Computed properties of La3Tl2Ga (P-3m1)

La3Tl2Ga was modelled from La3In2Ga (P-3m1) by replacing In by Tl.

Our DFT code relaxed the cell in PBEsol, with our DFT code's soft PAW datasets, plane waves to 420 eV, Gaussian smearing of 0.1 eV. A copy was also relaxed with the hybrid HSE06 (our DFT code) and the machine-learned potential PET-MAD-S 1.6.

Computing times, on virtual CPUs of a shared AMD EPYC server
Method | k-points | One run
PBEsol (our DFT code) | 9×9×6 | 34 s on 1 CPU
r2SCAN (our DFT code) | 9×9×6 | 33 s on 1 CPU
mBEEF (VASP) | 9×9×6 | not given
HSE06 (our DFT code) | 7×7×5 | 31 s on 6 CPUs
PET-MAD-S 1.6 | n/a | under 1 s on 1 CPU
One run is the wall time to compute the 6-atom cell from scratch, at fixed geometry with those k-points, plus any analysis of its bands, orbitals and charges, which differs between methods.

HSE06 tends to make a metal's bands too wide and its moments too large, so a GGA is often nearer to measurement. The density of states is a broadened average over interpolated bands, and can be 20% or more from the value at the Fermi level itself.

The crystal is trigonal (P-3m1). Its primitive cell in POSCAR format:
La3Tl2Ga
1.0
2.7249 4.7197 0
2.7249 -4.7197 0
0 0 -6.6924
Ga Tl La
1 2 3
Direct
0 0 0.5
0.3333 0.6667 0.8467
0.6667 0.3333 0.1533
0 0 0
0.3333 0.6667 0.3519
0.6667 0.3333 0.6481

At 0 K, PBEsol finds no imaginary vibration at the zone centre, though PET-MAD-S 1.6 finds it unstable, with imaginary vibration in a supercell of 48 atoms (down to 26i cm⁻¹).

Formation energy (eV/atom): PBEsol gives −0.474, HSE06 gives −0.561, PET-MAD-S 1.6 gives −0.535
Volume per atom (Å³): PBEsol gives 28.69, HSE06 gives 29.97, PET-MAD-S 1.6 gives 29.81
Bulk modulus (GPa): PBEsol gives 55, HSE06 gives 53, PET-MAD-S 1.6 gives 48
Density of states at E_F (states/eV per atom): PBEsol gives 0.84, HSE06 gives 0.42
Shear modulus (GPa): PBEsol gives 20, HSE06 gives 23, PET-MAD-S 1.6 gives 7
Debye temperature from elasticity (K): PBEsol gives 166, HSE06 gives 178, PET-MAD-S 1.6 gives 99

It has no band gap in PBEsol. It has none in HSE06 either. LDA in the program GPAW has no result, as it didn't converge within the allowed steps.